Mg2Ni (I4/mcm)

This crystal was derived from Mg2Ni (P6222) by relaxing it anew from a structure of space group Ibam.

Method
Structure relaxed by LDA in the program VASP. Relaxed separately: the machine-learned potential MACE-MPA-0.

Computing times, on virtual CPUs of a shared server
Method | k-points | One run
LDA (VASP) | 9×9×9 | 81 s on 1 CPU
LAK (VASP) | 9×9×9 | 6.1 min on 2 CPUs
MACE-MPA-0 | n/a | under 1 s on 1 CPU
One run is the wall time to compute the 6-atom cell from scratch, at fixed geometry with those k-points, plus any analysis of its bands, orbitals and charges, which differs between methods.

The cell relaxed into a higher symmetry, space group 140. The density of states is a broadened average over interpolated bands, and can be 20% or more from the value at the Fermi level itself. The properties listed below are for a state with no moment on Ni.

Structure
The crystal is tetragonal, I4/mcm (No. 140), with a = 6.093 Å, c = 5.201 Å. Its sites are Mg 8h (0.323, 0.177, 0); Ni 4a (0, 0, 1/4).

Properties
Property | LDA | MACE-MPA-0
Formation energy (eV/atom) | −0.175 | −0.166
Volume per atom (Å³) | 16.09 | 17.35
Bulk modulus (GPa) | 72 | 59
Density of states at E_F (states/eV per atom) | 0.31 | n/a
Shear modulus (GPa) | 34 | 26
Debye temperature from elasticity (K) | 400 | 357
Highest phonon at Γ (cm⁻¹) | 301 | 265

It has no band gap in LDA, and the states at the Fermi level are mainly Ni d. With 12×12×12 k-points in place of 9×9×9, LDA gives a density of states at E_F of 0.38 states/eV per atom. The force field EAM has no result, as it relaxes the crystal to another structure.

Stability
At 0 K, LDA finds it unstable, with imaginary vibration at the zone centre (down to 55i cm⁻¹). In LDA another structure, of space group P6222, lies 3 meV/atom lower.